V7AgO12 (C2/m)

The starting structure is that of NaMn7O12 (Im-3), with Mn replaced by V, and Na replaced by Ag.

Method
VASP relaxed the atoms and the lattice in PBE+U, with PBE PAW potentials (O, V_pv, Ag), a 520 eV cutoff, Gaussian smearing of 0.05 eV, U = 3.25 eV on V d and 4×4×4 k-points along the computed cell's own vectors. r2SCAN was run once at that geometry, with no U, from the same starting spins. The spins are collinear and spin–orbit coupling is left out, so no moment has an orbital part. An atom's moment is the part within a sphere round it, so the atoms' moments needn't add up to the cell's. In a test, such moments on V to Ni lay typically 0.2 to 0.4 μB from measured ordered moments. In a test, a search of spin orders like the one below ended with antiparallel spins for three in four known antiferromagnets, and with parallel ones for seven in eight ferromagnets.

Computing times, on virtual CPUs of a shared server
Method | k-points | Work | Runs | Total CPU time
PBE+U (VASP) | 4×4×4 | 1 cell of 20 atoms, relaxed | 23 | 21 h
r2SCAN (VASP) | 4×4×4 | 1 cell of 20 atoms, fixed geometry | 1 | 76 min
A total includes any relaxation, mostly from another method's geometry, and further runs for band edges, spin states, other properties or references, whose cells and meshes can differ.

A machine-learned potential finds that the relaxed structure, once disturbed, distorts and gains about 63 meV per atom or more. The PBE+U formation energy is against the pure elements, each relaxed by the same method but with no U on V. It includes the fitted corrections of Wang et al. (2021) that the Materials Project uses: −0.687 eV for each O and −1.700 eV for each V. In a test on known compounds, such values lay typically 0.05 eV per atom from measured enthalpies, and over 0.18 in one case of ten. It doesn't show whether the crystal is stable against other compounds.

Structure
The crystal is monoclinic (C2/m). Its 20-atom cell in extended XYZ format, in Å:
20
Lattice="-3.8735 3.8827 3.7673 3.8735 -3.8827 3.7673 3.6736 3.6828 -3.7673" pbc="T T T"
O -1.495 3.753 2.342
O 1.295 3.812 2.342
O -0.105 1.422 5.163
O -0.105 1.422 2.372
O 2.528 -1.632 3.767
O 5.168 -0.071 1.425
O 2.207 1.196 3.767
O 2.379 -0.129 1.425
O 3.778 2.261 -1.395
O 1.467 2.486 0
O 1.145 5.315 0
O 3.778 2.261 1.395
V -1.937 1.941 1.884
V 1.937 -1.941 1.884
V 3.774 -0.1 0
V 1.837 1.841 1.884
V 1.837 1.841 -1.884
V 0 0 3.767
V -0.1 3.783 0
Ag 0 0 0

Spin moments in μB, in the same order of atoms:
PBE+U: −0.04 −0.04 −0.01 −0.01 0.02 −0.04 0.02 −0.04 −0.01 0.02 0.02 −0.01 0.99 0.99 1.89 −1.85 −1.85 1.91 −1.89 −0.01
r2SCAN: −0.06 −0.06 −0.01 −0.01 0.02 −0.06 0.04 −0.06 −0.01 0.04 0.02 −0.01 0.97 0.97 1.84 −1.74 −1.74 1.92 −1.88 −0.01

Results
Property | Method and value
Net spin moment of the 20-atom cell | PBE+U gives 0.00 μB, r2SCAN gives 0.15 μB
Formation energy | PBE+U gives −2.222 eV/atom
Volume | PBE+U gives 10.75 Å³ per atom

In PBE+U the state given has antiparallel spins that cancel, and a gap at the computed k-points. Its spins started with sizes of 3 μB on V. The crystal was first relaxed from a start with parallel spins, and two other patterns of signs were then tried at that geometry. The lower lay 12 meV per atom of V below the first state, so it was relaxed in its turn and is the one given. The first had parallel spins, with a net moment of 12.00 μB for this cell. An order that wasn't tried may lie lower. The relaxation kept the symmetry of the atoms and their starting spins. Any distortions of under 0.02 Å were then averaged out. The crystal started in the space group Im-3 and ended in C2/m. That change may belong to this one state at 0 K, and need not be seen in a sample.